Relaxed structures: La2GeSiO7

In La2GeSiO7, every La atom was replaced by Ga or Y. Each began in the structure of La2GeSiO7, and the atoms and the lattice relaxed within its symmetry.

Y2GeSiO7 (Cm), held on the lattice of La2GeSiO7, relaxed in PBE:
{"group": "Cm", "cell": {"a": 7.381, "b": 9.642, "c": 4.928, "beta": 101.43}, "sites": [["Ge", "2a", 0.2128, 0, 0.4056], ["O", "2a", 0.123, 0.5, 0.2965], ["O", "2a", 0.3821, 0, 0.7254], ["O", "2a", 0.4902, 0.5, 0.5042], ["O", "4b", 0.232, 0.1535, 0.2047], ["O", "4b", 0.2671, 0.3567, 0.7827], ["Si", "2a", 0.2832, 0.5, 0.5946], ["Y", "4b", 0.0053, 0.3135, 0.9994]]}
